Relaxed structures: Nb5Mo3

One point defect at a time was put into Nb5Mo3: Nb vacancy (site 2 of 3); Mo vacancy (site 2 of 2); C interstitial. The perfect cell has 32 atoms. Its lattice was held, and the atoms relaxed.

A neutral Nb vacancy (site 2 of 3) in Nb5Mo3 (P4/mmm), 32-atom cell, relaxed in r2SCAN:
{"group": "I4mm", "cell": {"a": 6.464, "c": 26.04}, "sites": [["Mo", "2a", 0, 0, 0.2496], ["Mo", "2a", 0, 0, 0.7505], ["Mo", "4b", 0, 0.5, 0.2483], ["Mo", "8c", 0.2499, 0.2499, 0.9385], ["Mo", "8c", 0.25, 0.25, 0.0635], ["Nb", "2a", 0, 0, 0.0016], ["Nb", "2a", 0, 0, 0.377], ["Nb", "2a", 0, 0, 0.4993], ["Nb", "2a", 0, 0, 0.6224], ["Nb", "2a", 0, 0, 0.879], ["Nb", "4b", 0, 0.5, 0.0008], ["Nb", "4b", 0, 0.5, 0.1214], ["Nb", "4b", 0, 0.5, 0.3781], ["Nb", "8c", 0.2468, 0.2468, 0.1883], ["Nb", "8c", 0.2488, 0.2488, 0.81]]}

A neutral Nb vacancy (site 2 of 3) in Nb5Mo3 (P4/mmm), 32-atom cell, relaxed in PBEsol:
{"group": "I4mm", "cell": {"a": 6.417, "c": 25.772}, "sites": [["Mo", "2a", 0, 0, 0.2497], ["Mo", "2a", 0, 0, 0.7503], ["Mo", "4b", 0, 0.5, 0.2485], ["Mo", "8c", 0.2498, 0.2498, 0.9385], ["Mo", "8c", 0.2499, 0.2499, 0.0634], ["Nb", "2a", 0, 0, 0.0017], ["Nb", "2a", 0, 0, 0.3769], ["Nb", "2a", 0, 0, 0.4997], ["Nb", "2a", 0, 0, 0.6228], ["Nb", "2a", 0, 0, 0.8786], ["Nb", "4b", 0, 0.5, 0.0007], ["Nb", "4b", 0, 0.5, 0.1217], ["Nb", "4b", 0, 0.5, 0.3777], ["Nb", "8c", 0.2469, 0.2469, 0.1881], ["Nb", "8c", 0.2491, 0.2491, 0.8102]]}

A neutral Mo vacancy (site 2 of 2) in Nb5Mo3 (P4/mmm), 32-atom cell, relaxed in r2SCAN:
{"group": "I4mm", "cell": {"a": 6.464, "c": 26.04}, "sites": [["Mo", "2a", 0, 0, 0.1881], ["Mo", "2a", 0, 0, 0.6877], ["Mo", "2a", 0, 0, 0.8128], ["Mo", "4b", 0, 0.5, 0.1887], ["Mo", "4b", 0, 0.5, 0.312], ["Mo", "8c", 0.2498, 0.2498, 0.9997], ["Nb", "2a", 0, 0, 0.0608], ["Nb", "2a", 0, 0, 0.4402], ["Nb", "2a", 0, 0, 0.5602], ["Nb", "2a", 0, 0, 0.94], ["Nb", "4b", 0, 0.5, 0.0607], ["Nb", "4b", 0, 0.5, 0.4386], ["Nb", "8c", 0.2488, 0.2488, 0.2505], ["Nb", "8c", 0.2496, 0.2496, 0.6287], ["Nb", "8c", 0.2496, 0.2496, 0.3707]]}

A neutral Mo vacancy (site 2 of 2) in Nb5Mo3 (P4/mmm), 32-atom cell, relaxed in PBEsol:
{"group": "I4mm", "cell": {"a": 6.417, "c": 25.772}, "sites": [["Mo", "2a", 0, 0, 0.188], ["Mo", "2a", 0, 0, 0.6878], ["Mo", "2a", 0, 0, 0.8127], ["Mo", "4b", 0, 0.5, 0.1887], ["Mo", "4b", 0, 0.5, 0.3121], ["Mo", "8c", 0.2499, 0.2499, 0.9996], ["Nb", "2a", 0, 0, 0.0611], ["Nb", "2a", 0, 0, 0.4397], ["Nb", "2a", 0, 0, 0.5604], ["Nb", "2a", 0, 0, 0.9395], ["Nb", "4b", 0, 0.5, 0.0609], ["Nb", "4b", 0, 0.5, 0.4383], ["Nb", "8c", 0.2486, 0.2486, 0.2506], ["Nb", "8c", 0.2493, 0.2493, 0.371], ["Nb", "8c", 0.2497, 0.2497, 0.6283]]}

A neutral C interstitial in Nb5Mo3 (P4/mmm), 32-atom cell, relaxed in r2SCAN:
{"group": "I4/mmm", "cell": {"a": 6.464, "c": 26.04}, "sites": [["C", "2b", 0, 0, 0.5], ["Mo", "4e", 0, 0, 0.0627], ["Mo", "4e", 0, 0, 0.4256], ["Mo", "8f", 0.25, 0.25, 0.25], ["Mo", "8g", 0, 0.5, 0.0635], ["Nb", "4e", 0, 0, 0.1901], ["Nb", "4e", 0, 0, 0.3092], ["Nb", "8g", 0, 0.5, 0.1898], ["Nb", "8h", 0.2485, 0.2485, 0.5], ["Nb", "16m", 0.2452, 0.2452, 0.1238]]}

A neutral C interstitial in Nb5Mo3 (P4/mmm), 32-atom cell, relaxed in PBEsol:
{"group": "I4/mmm", "cell": {"a": 6.417, "c": 25.772}, "sites": [["C", "2a", 0, 0, 0], ["Mo", "4e", 0, 0, 0.0748], ["Mo", "4e", 0, 0, 0.4373], ["Mo", "8f", 0.25, 0.25, 0.25], ["Mo", "8g", 0, 0.5, 0.0635], ["Nb", "4e", 0, 0, 0.1908], ["Nb", "4e", 0, 0, 0.3102], ["Nb", "8g", 0, 0.5, 0.1896], ["Nb", "8h", 0.248, 0.248, 0], ["Nb", "16m", 0.2452, 0.2452, 0.3758]]}
